Relaxed structures: SnGe12Si3

Biaxial strain was applied to SnGe12Si3 in the (0001) plane. Positive strain is tensile. Indices refer to the conventional cell of the ordered crystal (P3m1). The atoms and the rest of the lattice relaxed, so that the only stress is the imposed one.

SnGe12Si3 (P3m1), relaxed in LDA (GPAW):
{"group": "P3m1", "cell": {"a": 3.978, "c": 26.133}, "sites": [["Ge", "1a", 0, 0, 0.1994], ["Ge", "1a", 0, 0, 0.5525], ["Ge", "1a", 0, 0, 0.7086], ["Ge", "1a", 0, 0, 0.8016], ["Ge", "1a", 0, 0, 0.9542], ["Ge", "1b", "1/3", "2/3", 0.0744], ["Ge", "1b", "1/3", "2/3", 0.1684], ["Ge", "1b", "1/3", "2/3", 0.5837], ["Ge", "1b", "1/3", "2/3", 0.6777], ["Ge", "1c", "2/3", "1/3", 0.3195], ["Ge", "1c", "2/3", "1/3", 0.413], ["Ge", "1c", "2/3", "1/3", 0.8328], ["Si", "1a", 0, 0, 0.0455], ["Si", "1a", 0, 0, 0.2906], ["Si", "1c", "2/3", "1/3", 0.9249], ["Sn", "1a", 0, 0, 0.4532]]}

SnGe12Si3 (P3m1), relaxed in HISS (our DFT code):
{"group": "P3m1", "cell": {"a": 3.985, "c": 26.244}, "sites": [["Ge", "1a", 0, 0, 0.2], ["Ge", "1a", 0, 0, 0.5522], ["Ge", "1a", 0, 0, 0.7085], ["Ge", "1a", 0, 0, 0.8014], ["Ge", "1a", 0, 0, 0.9542], ["Ge", "1b", "1/3", "2/3", 0.0747], ["Ge", "1b", "1/3", "2/3", 0.1686], ["Ge", "1b", "1/3", "2/3", 0.5835], ["Ge", "1b", "1/3", "2/3", 0.6773], ["Ge", "1c", "2/3", "1/3", 0.3201], ["Ge", "1c", "2/3", "1/3", 0.4133], ["Ge", "1c", "2/3", "1/3", 0.8328], ["Si", "1a", 0, 0, 0.0454], ["Si", "1a", 0, 0, 0.291], ["Si", "1c", "2/3", "1/3", 0.9247], ["Sn", "1a", 0, 0, 0.4525]]}

SnGe12Si3 (P3m1), -3% biaxial strain in the (0001) plane, relaxed in r2SCAN (our DFT code):
{"group": "P3m1", "cell": {"a": 3.889, "c": 26.67}, "sites": [["Ge", "1a", 0, 0, 0.2], ["Ge", "1a", 0, 0, 0.5522], ["Ge", "1a", 0, 0, 0.7098], ["Ge", "1a", 0, 0, 0.8012], ["Ge", "1a", 0, 0, 0.9549], ["Ge", "1b", "1/3", "2/3", 0.0748], ["Ge", "1b", "1/3", "2/3", 0.1673], ["Ge", "1b", "1/3", "2/3", 0.5849], ["Ge", "1b", "1/3", "2/3", 0.6773], ["Ge", "1c", "2/3", "1/3", 0.3197], ["Ge", "1c", "2/3", "1/3", 0.4114], ["Ge", "1c", "2/3", "1/3", 0.8339], ["Si", "1a", 0, 0, 0.0446], ["Si", "1a", 0, 0, 0.2896], ["Si", "1c", "2/3", "1/3", 0.9244], ["Sn", "1a", 0, 0, 0.454]]}

SnGe12Si3 (P3m1), -3% biaxial strain in the (0001) plane, relaxed in PBEsol (our DFT code):
{"group": "P3m1", "cell": {"a": 3.886, "c": 26.72}, "sites": [["Ge", "1a", 0, 0, 0.1996], ["Ge", "1a", 0, 0, 0.5527], ["Ge", "1a", 0, 0, 0.7103], ["Ge", "1a", 0, 0, 0.8016], ["Ge", "1a", 0, 0, 0.9548], ["Ge", "1b", "1/3", "2/3", 0.0745], ["Ge", "1b", "1/3", "2/3", 0.1667], ["Ge", "1b", "1/3", "2/3", 0.5855], ["Ge", "1b", "1/3", "2/3", 0.6777], ["Ge", "1c", "2/3", "1/3", 0.3191], ["Ge", "1c", "2/3", "1/3", 0.4106], ["Ge", "1c", "2/3", "1/3", 0.8343], ["Si", "1a", 0, 0, 0.0444], ["Si", "1a", 0, 0, 0.2889], ["Si", "1c", "2/3", "1/3", 0.9244], ["Sn", "1a", 0, 0, 0.4548]]}

SnGe12Si3 (P3m1), -3% biaxial strain in the (0001) plane, relaxed in LDA (GPAW):
{"group": "P3m1", "cell": {"a": 3.858, "c": 26.53}, "sites": [["Ge", "1a", 0, 0, 0.1999], ["Ge", "1a", 0, 0, 0.5523], ["Ge", "1a", 0, 0, 0.7099], ["Ge", "1a", 0, 0, 0.8011], ["Ge", "1a", 0, 0, 0.9548], ["Ge", "1b", "1/3", "2/3", 0.0748], ["Ge", "1b", "1/3", "2/3", 0.167], ["Ge", "1b", "1/3", "2/3", 0.5851], ["Ge", "1b", "1/3", "2/3", 0.6773], ["Ge", "1c", "2/3", "1/3", 0.3197], ["Ge", "1c", "2/3", "1/3", 0.4113], ["Ge", "1c", "2/3", "1/3", 0.8339], ["Si", "1a", 0, 0, 0.0445], ["Si", "1a", 0, 0, 0.2893], ["Si", "1c", "2/3", "1/3", 0.9242], ["Sn", "1a", 0, 0, 0.4548]]}

SnGe12Si3 (P3m1), -3% biaxial strain in the (0001) plane, relaxed in HISS (our DFT code):
{"group": "P3m1", "cell": {"a": 3.866, "c": 26.458}, "sites": [["Ge", "1a", 0, 0, 0.2004], ["Ge", "1a", 0, 0, 0.5518], ["Ge", "1a", 0, 0, 0.709], ["Ge", "1a", 0, 0, 0.8008], ["Ge", "1a", 0, 0, 0.9547], ["Ge", "1b", "1/3", "2/3", 0.0754], ["Ge", "1b", "1/3", "2/3", 0.1679], ["Ge", "1b", "1/3", "2/3", 0.5842], ["Ge", "1b", "1/3", "2/3", 0.6766], ["Ge", "1c", "2/3", "1/3", 0.3206], ["Ge", "1c", "2/3", "1/3", 0.4123], ["Ge", "1c", "2/3", "1/3", 0.8335], ["Si", "1a", 0, 0, 0.045], ["Si", "1a", 0, 0, 0.2905], ["Si", "1c", "2/3", "1/3", 0.9241], ["Sn", "1a", 0, 0, 0.4532]]}

SnGe12Si3 (P3m1), -1.5% biaxial strain in the (0001) plane, relaxed in r2SCAN (our DFT code):
{"group": "P3m1", "cell": {"a": 3.949, "c": 26.534}, "sites": [["Ge", "1a", 0, 0, 0.1998], ["Ge", "1a", 0, 0, 0.5525], ["Ge", "1a", 0, 0, 0.7094], ["Ge", "1a", 0, 0, 0.8015], ["Ge", "1a", 0, 0, 0.9546], ["Ge", "1b", "1/3", "2/3", 0.0745], ["Ge", "1b", "1/3", "2/3", 0.1677], ["Ge", "1b", "1/3", "2/3", 0.5844], ["Ge", "1b", "1/3", "2/3", 0.6776], ["Ge", "1c", "2/3", "1/3", 0.3195], ["Ge", "1c", "2/3", "1/3", 0.412], ["Ge", "1c", "2/3", "1/3", 0.8335], ["Si", "1a", 0, 0, 0.0449], ["Si", "1a", 0, 0, 0.29], ["Si", "1c", "2/3", "1/3", 0.9246], ["Sn", "1a", 0, 0, 0.4535]]}

SnGe12Si3 (P3m1), -1.5% biaxial strain in the (0001) plane, relaxed in PBEsol (our DFT code):
{"group": "P3m1", "cell": {"a": 3.946, "c": 26.527}, "sites": [["Ge", "1a", 0, 0, 0.1997], ["Ge", "1a", 0, 0, 0.5525], ["Ge", "1a", 0, 0, 0.7096], ["Ge", "1a", 0, 0, 0.8017], ["Ge", "1a", 0, 0, 0.9546], ["Ge", "1b", "1/3", "2/3", 0.0744], ["Ge", "1b", "1/3", "2/3", 0.1676], ["Ge", "1b", "1/3", "2/3", 0.5845], ["Ge", "1b", "1/3", "2/3", 0.6777], ["Ge", "1c", "2/3", "1/3", 0.3192], ["Ge", "1c", "2/3", "1/3", 0.4117], ["Ge", "1c", "2/3", "1/3", 0.8337], ["Si", "1a", 0, 0, 0.0449], ["Si", "1a", 0, 0, 0.2897], ["Si", "1c", "2/3", "1/3", 0.9248], ["Sn", "1a", 0, 0, 0.4538]]}

SnGe12Si3 (P3m1), -1.5% biaxial strain in the (0001) plane, relaxed in LDA (GPAW):
{"group": "P3m1", "cell": {"a": 3.918, "c": 26.328}, "sites": [["Ge", "1a", 0, 0, 0.1999], ["Ge", "1a", 0, 0, 0.5521], ["Ge", "1a", 0, 0, 0.7092], ["Ge", "1a", 0, 0, 0.8013], ["Ge", "1a", 0, 0, 0.9545], ["Ge", "1b", "1/3", "2/3", 0.0747], ["Ge", "1b", "1/3", "2/3", 0.1678], ["Ge", "1b", "1/3", "2/3", 0.5842], ["Ge", "1b", "1/3", "2/3", 0.6773], ["Ge", "1c", "2/3", "1/3", 0.3198], ["Ge", "1c", "2/3", "1/3", 0.4124], ["Ge", "1c", "2/3", "1/3", 0.8333], ["Si", "1a", 0, 0, 0.045], ["Si", "1a", 0, 0, 0.2902], ["Si", "1c", "2/3", "1/3", 0.9245], ["Sn", "1a", 0, 0, 0.4538]]}

SnGe12Si3 (P3m1), -1.5% biaxial strain in the (0001) plane, relaxed in HISS (our DFT code):
{"group": "P3m1", "cell": {"a": 3.926, "c": 26.352}, "sites": [["Ge", "1a", 0, 0, 0.2001], ["Ge", "1a", 0, 0, 0.5521], ["Ge", "1a", 0, 0, 0.7088], ["Ge", "1a", 0, 0, 0.8012], ["Ge", "1a", 0, 0, 0.9544], ["Ge", "1b", "1/3", "2/3", 0.0749], ["Ge", "1b", "1/3", "2/3", 0.1681], ["Ge", "1b", "1/3", "2/3", 0.584], ["Ge", "1b", "1/3", "2/3", 0.6771], ["Ge", "1c", "2/3", "1/3", 0.3202], ["Ge", "1c", "2/3", "1/3", 0.4127], ["Ge", "1c", "2/3", "1/3", 0.8332], ["Si", "1a", 0, 0, 0.0452], ["Si", "1a", 0, 0, 0.2906], ["Si", "1c", "2/3", "1/3", 0.9244], ["Sn", "1a", 0, 0, 0.453]]}

SnGe12Si3 (P3m1), +1.5% biaxial strain in the (0001) plane, relaxed in r2SCAN (our DFT code):
{"group": "P3m1", "cell": {"a": 4.069, "c": 26.249}, "sites": [["Ge", "1a", 0, 0, 0.1992], ["Ge", "1a", 0, 0, 0.553], ["Ge", "1a", 0, 0, 0.7086], ["Ge", "1a", 0, 0, 0.802], ["Ge", "1a", 0, 0, 0.954], ["Ge", "1b", "1/3", "2/3", 0.074], ["Ge", "1b", "1/3", "2/3", 0.1686], ["Ge", "1b", "1/3", "2/3", 0.5836], ["Ge", "1b", "1/3", "2/3", 0.6782], ["Ge", "1c", "2/3", "1/3", 0.3192], ["Ge", "1c", "2/3", "1/3", 0.4131], ["Ge", "1c", "2/3", "1/3", 0.8327], ["Si", "1a", 0, 0, 0.0456], ["Si", "1a", 0, 0, 0.2906], ["Si", "1c", "2/3", "1/3", 0.9252], ["Sn", "1a", 0, 0, 0.4525]]}

SnGe12Si3 (P3m1), +1.5% biaxial strain in the (0001) plane, relaxed in PBEsol (our DFT code):
{"group": "P3m1", "cell": {"a": 4.067, "c": 26.191}, "sites": [["Ge", "1a", 0, 0, 0.1991], ["Ge", "1a", 0, 0, 0.553], ["Ge", "1a", 0, 0, 0.7086], ["Ge", "1a", 0, 0, 0.8022], ["Ge", "1a", 0, 0, 0.954], ["Ge", "1b", "1/3", "2/3", 0.0739], ["Ge", "1b", "1/3", "2/3", 0.1686], ["Ge", "1b", "1/3", "2/3", 0.5835], ["Ge", "1b", "1/3", "2/3", 0.6782], ["Ge", "1c", "2/3", "1/3", 0.3189], ["Ge", "1c", "2/3", "1/3", 0.413], ["Ge", "1c", "2/3", "1/3", 0.8328], ["Si", "1a", 0, 0, 0.0457], ["Si", "1a", 0, 0, 0.2906], ["Si", "1c", "2/3", "1/3", 0.9254], ["Sn", "1a", 0, 0, 0.4525]]}

SnGe12Si3 (P3m1), +1.5% biaxial strain in the (0001) plane, relaxed in LDA (GPAW):
{"group": "P3m1", "cell": {"a": 4.037, "c": 25.988}, "sites": [["Ge", "1a", 0, 0, 0.1992], ["Ge", "1a", 0, 0, 0.5528], ["Ge", "1a", 0, 0, 0.7082], ["Ge", "1a", 0, 0, 0.8018], ["Ge", "1a", 0, 0, 0.9539], ["Ge", "1b", "1/3", "2/3", 0.0741], ["Ge", "1b", "1/3", "2/3", 0.1688], ["Ge", "1b", "1/3", "2/3", 0.5833], ["Ge", "1b", "1/3", "2/3", 0.678], ["Ge", "1c", "2/3", "1/3", 0.3193], ["Ge", "1c", "2/3", "1/3", 0.4136], ["Ge", "1c", "2/3", "1/3", 0.8324], ["Si", "1a", 0, 0, 0.0458], ["Si", "1a", 0, 0, 0.2909], ["Si", "1c", "2/3", "1/3", 0.9252], ["Sn", "1a", 0, 0, 0.4526]]}

SnGe12Si3 (P3m1), +1.5% biaxial strain in the (0001) plane, relaxed in HISS (our DFT code):
{"group": "P3m1", "cell": {"a": 4.045, "c": 26.148}, "sites": [["Ge", "1a", 0, 0, 0.2], ["Ge", "1a", 0, 0, 0.5521], ["Ge", "1a", 0, 0, 0.7081], ["Ge", "1a", 0, 0, 0.8014], ["Ge", "1a", 0, 0, 0.954], ["Ge", "1b", "1/3", "2/3", 0.0746], ["Ge", "1b", "1/3", "2/3", 0.169], ["Ge", "1b", "1/3", "2/3", 0.5829], ["Ge", "1b", "1/3", "2/3", 0.6774], ["Ge", "1c", "2/3", "1/3", 0.3201], ["Ge", "1c", "2/3", "1/3", 0.414], ["Ge", "1c", "2/3", "1/3", 0.8324], ["Si", "1a", 0, 0, 0.0457], ["Si", "1a", 0, 0, 0.2915], ["Si", "1c", "2/3", "1/3", 0.9248], ["Sn", "1a", 0, 0, 0.4519]]}

SnGe12Si3 (P3m1), +3% biaxial strain in the (0001) plane, relaxed in r2SCAN (our DFT code):
{"group": "P3m1", "cell": {"a": 4.129, "c": 26.152}, "sites": [["Ge", "1a", 0, 0, 0.1991], ["Ge", "1a", 0, 0, 0.5531], ["Ge", "1a", 0, 0, 0.7082], ["Ge", "1a", 0, 0, 0.8021], ["Ge", "1a", 0, 0, 0.9539], ["Ge", "1b", "1/3", "2/3", 0.0739], ["Ge", "1b", "1/3", "2/3", 0.169], ["Ge", "1b", "1/3", "2/3", 0.5832], ["Ge", "1b", "1/3", "2/3", 0.6783], ["Ge", "1c", "2/3", "1/3", 0.3191], ["Ge", "1c", "2/3", "1/3", 0.4137], ["Ge", "1c", "2/3", "1/3", 0.8324], ["Si", "1a", 0, 0, 0.0458], ["Si", "1a", 0, 0, 0.2909], ["Si", "1c", "2/3", "1/3", 0.9253], ["Sn", "1a", 0, 0, 0.452]]}

SnGe12Si3 (P3m1), +3% biaxial strain in the (0001) plane, relaxed in PBEsol (our DFT code):
{"group": "P3m1", "cell": {"a": 4.127, "c": 26.062}, "sites": [["Ge", "1a", 0, 0, 0.199], ["Ge", "1a", 0, 0, 0.5532], ["Ge", "1a", 0, 0, 0.7082], ["Ge", "1a", 0, 0, 0.8025], ["Ge", "1a", 0, 0, 0.9536], ["Ge", "1b", "1/3", "2/3", 0.0736], ["Ge", "1b", "1/3", "2/3", 0.1691], ["Ge", "1b", "1/3", "2/3", 0.5831], ["Ge", "1b", "1/3", "2/3", 0.6785], ["Ge", "1c", "2/3", "1/3", 0.3186], ["Ge", "1c", "2/3", "1/3", 0.4135], ["Ge", "1c", "2/3", "1/3", 0.8324], ["Si", "1a", 0, 0, 0.0459], ["Si", "1a", 0, 0, 0.291], ["Si", "1c", "2/3", "1/3", 0.9257], ["Sn", "1a", 0, 0, 0.4521]]}

SnGe12Si3 (P3m1), +3% biaxial strain in the (0001) plane, relaxed in LDA (GPAW):
{"group": "P3m1", "cell": {"a": 4.097, "c": 25.848}, "sites": [["Ge", "1a", 0, 0, 0.1991], ["Ge", "1a", 0, 0, 0.553], ["Ge", "1a", 0, 0, 0.7078], ["Ge", "1a", 0, 0, 0.8021], ["Ge", "1a", 0, 0, 0.9535], ["Ge", "1b", "1/3", "2/3", 0.0738], ["Ge", "1b", "1/3", "2/3", 0.1693], ["Ge", "1b", "1/3", "2/3", 0.5827], ["Ge", "1b", "1/3", "2/3", 0.6782], ["Ge", "1c", "2/3", "1/3", 0.3191], ["Ge", "1c", "2/3", "1/3", 0.4142], ["Ge", "1c", "2/3", "1/3", 0.832], ["Si", "1a", 0, 0, 0.046], ["Si", "1a", 0, 0, 0.2914], ["Si", "1c", "2/3", "1/3", 0.9255], ["Sn", "1a", 0, 0, 0.4521]]}

SnGe12Si3 (P3m1), +3% biaxial strain in the (0001) plane, relaxed in HISS (our DFT code):
{"group": "P3m1", "cell": {"a": 4.105, "c": 26.096}, "sites": [["Ge", "1a", 0, 0, 0.2001], ["Ge", "1a", 0, 0, 0.5521], ["Ge", "1a", 0, 0, 0.7079], ["Ge", "1a", 0, 0, 0.8015], ["Ge", "1a", 0, 0, 0.9537], ["Ge", "1b", "1/3", "2/3", 0.0745], ["Ge", "1b", "1/3", "2/3", 0.1692], ["Ge", "1b", "1/3", "2/3", 0.5827], ["Ge", "1b", "1/3", "2/3", 0.6775], ["Ge", "1c", "2/3", "1/3", 0.3203], ["Ge", "1c", "2/3", "1/3", 0.4147], ["Ge", "1c", "2/3", "1/3", 0.8321], ["Si", "1a", 0, 0, 0.0456], ["Si", "1a", 0, 0, 0.2918], ["Si", "1c", "2/3", "1/3", 0.9248], ["Sn", "1a", 0, 0, 0.4515]]}

SnGe12Si3 (P3m1), +3% biaxial strain in the (0001) plane, other dimensions held, relaxed in r2SCAN (our DFT code):
{"group": "P3m1", "cell": {"a": 4.129, "c": 26.364}, "sites": [["Ge", "1a", 0, 0, 0.1992], ["Ge", "1a", 0, 0, 0.5529], ["Ge", "1a", 0, 0, 0.7084], ["Ge", "1a", 0, 0, 0.8021], ["Ge", "1a", 0, 0, 0.954], ["Ge", "1b", "1/3", "2/3", 0.074], ["Ge", "1b", "1/3", "2/3", 0.1689], ["Ge", "1b", "1/3", "2/3", 0.5833], ["Ge", "1b", "1/3", "2/3", 0.6782], ["Ge", "1c", "2/3", "1/3", 0.3192], ["Ge", "1c", "2/3", "1/3", 0.4135], ["Ge", "1c", "2/3", "1/3", 0.8326], ["Si", "1a", 0, 0, 0.0457], ["Si", "1a", 0, 0, 0.2907], ["Si", "1c", "2/3", "1/3", 0.9252], ["Sn", "1a", 0, 0, 0.4521]]}

SnGe12Si3 (P3m1), +3% biaxial strain in the (0001) plane, other dimensions held, relaxed in PBEsol (our DFT code):
{"group": "P3m1", "cell": {"a": 4.127, "c": 26.324}, "sites": [["Ge", "1a", 0, 0, 0.1991], ["Ge", "1a", 0, 0, 0.5531], ["Ge", "1a", 0, 0, 0.7084], ["Ge", "1a", 0, 0, 0.8023], ["Ge", "1a", 0, 0, 0.9538], ["Ge", "1b", "1/3", "2/3", 0.0737], ["Ge", "1b", "1/3", "2/3", 0.1689], ["Ge", "1b", "1/3", "2/3", 0.5833], ["Ge", "1b", "1/3", "2/3", 0.6784], ["Ge", "1c", "2/3", "1/3", 0.3188], ["Ge", "1c", "2/3", "1/3", 0.4133], ["Ge", "1c", "2/3", "1/3", 0.8326], ["Si", "1a", 0, 0, 0.0457], ["Si", "1a", 0, 0, 0.2908], ["Si", "1c", "2/3", "1/3", 0.9255], ["Sn", "1a", 0, 0, 0.4522]]}

SnGe12Si3 (P3m1), +3% biaxial strain in the (0001) plane, other dimensions held, relaxed in LDA (GPAW):
{"group": "P3m1", "cell": {"a": 4.097, "c": 26.131}, "sites": [["Ge", "1a", 0, 0, 0.1993], ["Ge", "1a", 0, 0, 0.5528], ["Ge", "1a", 0, 0, 0.708], ["Ge", "1a", 0, 0, 0.802], ["Ge", "1a", 0, 0, 0.9537], ["Ge", "1b", "1/3", "2/3", 0.074], ["Ge", "1b", "1/3", "2/3", 0.1691], ["Ge", "1b", "1/3", "2/3", 0.583], ["Ge", "1b", "1/3", "2/3", 0.6781], ["Ge", "1c", "2/3", "1/3", 0.3193], ["Ge", "1c", "2/3", "1/3", 0.4139], ["Ge", "1c", "2/3", "1/3", 0.8322], ["Si", "1a", 0, 0, 0.0459], ["Si", "1a", 0, 0, 0.2912], ["Si", "1c", "2/3", "1/3", 0.9253], ["Sn", "1a", 0, 0, 0.4522]]}

SnGe12Si3 (P3m1), +3% biaxial strain in the (0001) plane, other dimensions held, relaxed in HISS (our DFT code):
{"group": "P3m1", "cell": {"a": 4.105, "c": 26.245}, "sites": [["Ge", "1a", 0, 0, 0.2002], ["Ge", "1a", 0, 0, 0.552], ["Ge", "1a", 0, 0, 0.7079], ["Ge", "1a", 0, 0, 0.8014], ["Ge", "1a", 0, 0, 0.9538], ["Ge", "1b", "1/3", "2/3", 0.0746], ["Ge", "1b", "1/3", "2/3", 0.1692], ["Ge", "1b", "1/3", "2/3", 0.5827], ["Ge", "1b", "1/3", "2/3", 0.6774], ["Ge", "1c", "2/3", "1/3", 0.3204], ["Ge", "1c", "2/3", "1/3", 0.4146], ["Ge", "1c", "2/3", "1/3", 0.8321], ["Si", "1a", 0, 0, 0.0456], ["Si", "1a", 0, 0, 0.2918], ["Si", "1c", "2/3", "1/3", 0.9247], ["Sn", "1a", 0, 0, 0.4515]]}
